Crystal record: RbVNiO6 (Imma)

This crystal was built from RbVMnO6 (Imma; itself made from CsW2O6 by substitution) by replacing Mn by Ni.

Structure relaxed by LDA in the program VASP. Also run on that structure: the hybrid HSEsol (our DFT code). Relaxed separately: the machine-learned potential PET-OMat-S.

Computing times, on virtual CPUs of a shared Intel Xeon (Granite Rapids) server
Method | k-points | One run
LDA (VASP) | 7×7×7 | not given
r2SCAN (our DFT code) | 7×7×7 | 3.8 min on 6 CPUs
HSEsol (our DFT code) | 4×4×4 | 4.2 min on 16 CPUs
PET-OMat-S | n/a | under 1 s on 1 CPU
One run is the wall time to compute the 18-atom cell from scratch, at fixed geometry with those k-points, plus any analysis of its bands, orbitals and charges, which differs between methods.

A machine-learned potential finds that this structure, once disturbed, distorts and gains at least 263 meV per atom. The spins were started parallel, and another order may lie lower.

data_RbVNiO6
_symmetry_space_group_name_H-M 'Imma'
_symmetry_Int_Tables_number 74
_cell_length_a 6.565
_cell_length_b 6.922
_cell_length_c 9.582
_cell_angle_alpha 90
_cell_angle_beta 90
_cell_angle_gamma 90
loop_
_atom_site_label
_atom_site_fract_x
_atom_site_fract_y
_atom_site_fract_z
O1 0.1979 0.0596 0.6258
O2 0 0.75 0.1711
O3 0 0.25 0.4369
V1 0 0 0.5
Ni1 0.25 0.25 0.75
Rb1 0 0.25 0.1286

At 0 K, PET-OMat-S finds it unstable, with imaginary vibration at the zone centre (down to 237i cm⁻¹).

Formation energy (eV/atom): LDA gives −1.562
Spin moment per atom (μB): LDA gives 0.11, HSEsol gives 0.22
Volume per atom (Å³): LDA gives 12.10, PET-OMat-S gives 13.28
Bulk modulus (GPa): PET-OMat-S gives 74

It has no band gap in LDA, and the states at the Fermi level are mainly O p. In our DFT code, LDA converged to another spin state. RPBE in our DFT code has no result, as its electronic state failed the program's own checks.